Relaxed structures: ThRh2

Hydrostatic pressure was applied to ThRh2. The atoms and the lattice relaxed at each pressure.

ThRh2 (P63/mmc), relaxed in r2SCAN (our DFT code):
{"group": "P6_3/mmc", "cell": {"a": 4.704, "c": 5.927}, "sites": [["Rh", "2a", 0, 0, 0], ["Rh", "2d", "1/3", "2/3", 0.75], ["Th", "2c", "1/3", "2/3", 0.25]]}

ThRh2 (P63/mmc), relaxed in PBEsol (our DFT code):
{"group": "P6_3/mmc", "cell": {"a": 4.669, "c": 5.849}, "sites": [["Rh", "2a", 0, 0, 0], ["Rh", "2d", "1/3", "2/3", 0.75], ["Th", "2c", "1/3", "2/3", 0.25]]}

ThRh2 (P63/mmc), relaxed in optB88-vdW (VASP):
{"group": "P6_3/mmc", "cell": {"a": 4.747, "c": 5.938}, "sites": [["Rh", "2a", 0, 0, 0], ["Rh", "2d", "1/3", "2/3", 0.75], ["Th", "2c", "1/3", "2/3", 0.25]]}

ThRh2 (P63/mmc), relaxed in r2SCAN+SOC (our DFT code):
{"group": "P6_3/mmc", "cell": {"a": 4.705, "c": 5.916}, "sites": [["Rh", "2a", 0, 0, 0], ["Rh", "2d", "1/3", "2/3", 0.75], ["Th", "2c", "1/3", "2/3", 0.25]]}

ThRh2 (P63/mmc), at 1.5 GPa, relaxed in r2SCAN (our DFT code):
{"group": "P6_3/mmc", "cell": {"a": 4.691, "c": 5.903}, "sites": [["Rh", "2a", 0, 0, 0], ["Rh", "2d", "1/3", "2/3", 0.75], ["Th", "2c", "1/3", "2/3", 0.25]]}

ThRh2 (P63/mmc), at 1.5 GPa, relaxed in PBEsol (our DFT code):
{"group": "P6_3/mmc", "cell": {"a": 4.657, "c": 5.829}, "sites": [["Rh", "2a", 0, 0, 0], ["Rh", "2d", "1/3", "2/3", 0.75], ["Th", "2c", "1/3", "2/3", 0.25]]}

ThRh2 (P63/mmc), at 1.5 GPa, relaxed in r2SCAN+SOC (our DFT code):
{"group": "P6_3/mmc", "cell": {"a": 4.692, "c": 5.893}, "sites": [["Rh", "2a", 0, 0, 0], ["Rh", "2d", "1/3", "2/3", 0.75], ["Th", "2c", "1/3", "2/3", 0.25]]}

ThRh2 (P63/mmc), at 3 GPa, relaxed in r2SCAN (our DFT code):
{"group": "P6_3/mmc", "cell": {"a": 4.678, "c": 5.881}, "sites": [["Rh", "2a", 0, 0, 0], ["Rh", "2d", "1/3", "2/3", 0.75], ["Th", "2c", "1/3", "2/3", 0.25]]}

ThRh2 (P63/mmc), at 3 GPa, relaxed in PBEsol (our DFT code):
{"group": "P6_3/mmc", "cell": {"a": 4.645, "c": 5.808}, "sites": [["Rh", "2a", 0, 0, 0], ["Rh", "2d", "1/3", "2/3", 0.75], ["Th", "2c", "1/3", "2/3", 0.25]]}

ThRh2 (P63/mmc), at 3 GPa, relaxed in r2SCAN+SOC (our DFT code):
{"group": "P6_3/mmc", "cell": {"a": 4.68, "c": 5.872}, "sites": [["Rh", "2a", 0, 0, 0], ["Rh", "2d", "1/3", "2/3", 0.75], ["Th", "2c", "1/3", "2/3", 0.25]]}

ThRh2 (P63/mmc), at 4.5 GPa, relaxed in r2SCAN (our DFT code):
{"group": "P6_3/mmc", "cell": {"a": 4.666, "c": 5.86}, "sites": [["Rh", "2a", 0, 0, 0], ["Rh", "2d", "1/3", "2/3", 0.75], ["Th", "2c", "1/3", "2/3", 0.25]]}

ThRh2 (P63/mmc), at 4.5 GPa, relaxed in PBEsol (our DFT code):
{"group": "P6_3/mmc", "cell": {"a": 4.633, "c": 5.789}, "sites": [["Rh", "2a", 0, 0, 0], ["Rh", "2d", "1/3", "2/3", 0.75], ["Th", "2c", "1/3", "2/3", 0.25]]}

ThRh2 (P63/mmc), at 4.5 GPa, relaxed in r2SCAN+SOC (our DFT code):
{"group": "P6_3/mmc", "cell": {"a": 4.668, "c": 5.851}, "sites": [["Rh", "2a", 0, 0, 0], ["Rh", "2d", "1/3", "2/3", 0.75], ["Th", "2c", "1/3", "2/3", 0.25]]}

ThRh2 (P63/mmc), at 6 GPa, relaxed in r2SCAN (our DFT code):
{"group": "P6_3/mmc", "cell": {"a": 4.655, "c": 5.84}, "sites": [["Rh", "2a", 0, 0, 0], ["Rh", "2d", "1/3", "2/3", 0.75], ["Th", "2c", "1/3", "2/3", 0.25]]}

ThRh2 (P63/mmc), at 6 GPa, relaxed in PBEsol (our DFT code):
{"group": "P6_3/mmc", "cell": {"a": 4.622, "c": 5.771}, "sites": [["Rh", "2a", 0, 0, 0], ["Rh", "2d", "1/3", "2/3", 0.75], ["Th", "2c", "1/3", "2/3", 0.25]]}

ThRh2 (P63/mmc), at 6 GPa, relaxed in optB88-vdW (VASP):
{"group": "P6_3/mmc", "cell": {"a": 4.695, "c": 5.851}, "sites": [["Rh", "2a", 0, 0, 0], ["Rh", "2d", "1/3", "2/3", 0.75], ["Th", "2c", "1/3", "2/3", 0.25]]}

ThRh2 (P63/mmc), at 6 GPa, relaxed in r2SCAN+SOC (our DFT code):
{"group": "P6_3/mmc", "cell": {"a": 4.656, "c": 5.831}, "sites": [["Rh", "2a", 0, 0, 0], ["Rh", "2d", "1/3", "2/3", 0.75], ["Th", "2c", "1/3", "2/3", 0.25]]}
